Crystal record: Cd5BeS3Se3 (P3m1)

This crystal was built from Cd5ZnS3Se3 (P3m1; itself made from CdSe by substitution) by replacing Zn by Be.

How was it computed?
Our DFT code relaxed the cell in PBEsol, with our DFT code's soft PAW datasets, plane waves to 420 eV, Gaussian smearing of 0.02 eV. That geometry also served for the hybrid HSE06 (VASP). A copy was also relaxed with the machine-learned potential MACE-MPA-0.

Computing times, on virtual CPUs of a shared Intel Xeon (Granite Rapids) server
Method | k-points | One run
PBEsol (our DFT code) | 7×7×1 | 64 s on 1 CPU
r2SCAN (our DFT code) | 7×7×1 | 57 s on 1 CPU
HSE06 (VASP) | 4×4×1 | not given
MACE-MPA-0 | n/a | under 1 s on 1 CPU
One run is the wall time to compute the 12-atom cell from scratch, at fixed geometry with those k-points, plus any analysis of its bands, orbitals and charges, which differs between methods.

The formation energy's elemental references include the S8 molecule.

Where are the atoms?
data_Cd5BeS3Se3
_symmetry_space_group_name_H-M 'P3m1'
_symmetry_Int_Tables_number 156
_cell_length_a 4.09
_cell_length_b 4.09
_cell_length_c 20.274
_cell_angle_alpha 90
_cell_angle_beta 90
_cell_angle_gamma 120
loop_
_atom_site_label
_atom_site_fract_x
_atom_site_fract_y
_atom_site_fract_z
S1 0.3333 0.6667 0.447
S2 0.6667 0.3333 0.2798
S3 0 0 0.1137
Be1 0 0 0.0122
Se1 0.3333 0.6667 0.9822
Se2 0.6667 0.3333 0.8002
Se3 0 0 0.6193
Cd1 0.3333 0.6667 0.8532
Cd2 0.6667 0.3333 0.672
Cd3 0 0 0.4906
Cd4 0.3333 0.6667 0.3234
Cd5 0.6667 0.3333 0.1563

What does the calculation predict?
Property | PBEsol | HSE06 | MACE-MPA-0
Band gap (eV) | 0.59 | 1.69 | n/a
Formation energy (eV/atom) | −0.605 | n/a | −0.623
Volume per atom (Å³) | 24.48 | n/a | 25.96
Bulk modulus (GPa) | 59 | n/a | 49

In PBEsol the gap is direct; the valence edge is mainly Se p; the conduction edge is mainly Cd s. r2SCAN in our DFT code disagrees on the formation energy, giving −0.780 eV/atom.

What is known of its stability?
At 0 K, PBEsol finds no imaginary vibration at the zone centre.